Relaxed structures: V

A uniaxial stress strained pure V along [001]. Positive strain is tensile. The atoms and the rest of the lattice relaxed, so that the only stress is the imposed one.

V (Im-3m), +0.5% uniaxial strain along [001], relaxed in PBEsol (our DFT code):
{"group": "I4/mmm", "cell": {"a": 2.954, "c": 2.974}, "sites": [["V", "2a", 0, 0, 0]]}

V (Im-3m), +0.5% uniaxial strain along [001], relaxed in PBE (VASP):
{"group": "I4/mmm", "cell": {"a": 2.993, "c": 3.014}, "sites": [["V", "2a", 0, 0, 0]]}

V (Im-3m), +0.5% uniaxial strain along [001], relaxed in r2SCAN (our DFT code):
{"group": "I4/mmm", "cell": {"a": 2.978, "c": 2.998}, "sites": [["V", "2a", 0, 0, 0]]}

V (Im-3m), +1% uniaxial strain along [001], relaxed in PBEsol (our DFT code):
{"group": "I4/mmm", "cell": {"a": 2.949, "c": 2.989}, "sites": [["V", "2a", 0, 0, 0]]}

V (Im-3m), +1% uniaxial strain along [001], relaxed in PBE (VASP):
{"group": "I4/mmm", "cell": {"a": 2.988, "c": 3.029}, "sites": [["V", "2a", 0, 0, 0]]}

V (Im-3m), +1% uniaxial strain along [001], relaxed in r2SCAN (our DFT code):
{"group": "I4/mmm", "cell": {"a": 2.972, "c": 3.013}, "sites": [["V", "2a", 0, 0, 0]]}

V (Im-3m), +1.5% uniaxial strain along [001], relaxed in PBEsol (our DFT code):
{"group": "I4/mmm", "cell": {"a": 2.944, "c": 3.004}, "sites": [["V", "2a", 0, 0, 0]]}

V (Im-3m), +1.5% uniaxial strain along [001], relaxed in PBE (VASP):
{"group": "I4/mmm", "cell": {"a": 2.983, "c": 3.044}, "sites": [["V", "2a", 0, 0, 0]]}

V (Im-3m), +1.5% uniaxial strain along [001], relaxed in r2SCAN (our DFT code):
{"group": "I4/mmm", "cell": {"a": 2.967, "c": 3.028}, "sites": [["V", "2a", 0, 0, 0]]}

V (Im-3m), +1.5% uniaxial strain along [001], other dimensions held, relaxed in PBEsol (our DFT code):
{"group": "I4/mmm", "cell": {"a": 2.959, "c": 3.004}, "sites": [["V", "2a", 0, 0, 0]]}

V (Im-3m), +1.5% uniaxial strain along [001], other dimensions held, relaxed in PBE (VASP):
{"group": "I4/mmm", "cell": {"a": 2.999, "c": 3.044}, "sites": [["V", "2a", 0, 0, 0]]}

V (Im-3m), +1.5% uniaxial strain along [001], other dimensions held, relaxed in r2SCAN (our DFT code):
{"group": "I4/mmm", "cell": {"a": 2.983, "c": 3.028}, "sites": [["V", "2a", 0, 0, 0]]}
